Computed properties of Na2GeClBr3 (Immm)

This crystal was built from Rb2GeClBr3 (Immm) by replacing Rb by Na.

HSE06: hybrid DFT (our DFT code), gave the structure
r2SCAN: meta-GGA DFT (our DFT code), relaxed for itself
MACE-MPA-0: machine-learned potential, relaxed for itself
SCAN: meta-GGA DFT (GPAW), at the HSE06 geometry

Computing times, on virtual CPUs of a shared AMD EPYC server
Method | k-points | One run
HSE06 (our DFT code) | 5×5×5 | 50 s on 2 CPUs
r2SCAN (our DFT code) | 5×5×5 | 34 s on 1 CPU
SCAN (GPAW) | 5×5×5 | not given
MACE-MPA-0 | n/a | under 1 s on 1 CPU
One run is the wall time to compute the 7-atom cell from scratch, at fixed geometry with those k-points, plus any analysis of its bands, orbitals and charges, which differs between methods.

A machine-learned potential finds that this structure, once disturbed, distorts and gains at least 99 meV per atom. The formation energy's elemental references include the Br2 molecule.

Orthorhombic, Immm (No. 71), with a = 5.161 Å, b = 5.457 Å, c = 15.380 Å
Cl 2b (1/2, 0, 0)
Ge 2a (0, 0, 0)
Br 2d (0, 1/2, 0), 4i (0, 0, 0.1788)
Na 4i (0, 0, 0.3619)

Ge has 4 Br at 2.73 to 2.75 and 2 Cl at 2.58 Å.

Property | HSE06 | r2SCAN | MACE-MPA-0 | SCAN
Band gap (eV) | 1.67 | 1.21 | n/a | 1.26
Formation energy (eV/atom) | −1.189 | −1.288 | −1.222 | n/a
Volume per atom (Å³) | 30.94 | 30.41 | 31.59 | n/a
Harmonic-mean electron mass (m_e) | n/a | 0.168 | n/a | n/a
Harmonic-mean hole mass (m_e) | n/a | 0.15 | n/a | n/a
Highest TO phonon at Γ (cm⁻¹) | 167 | 171 | 147 | n/a

In HSE06 the gap is direct.

At 0 K, HSE06 finds it unstable, with imaginary vibration at the zone centre (down to 90i cm⁻¹).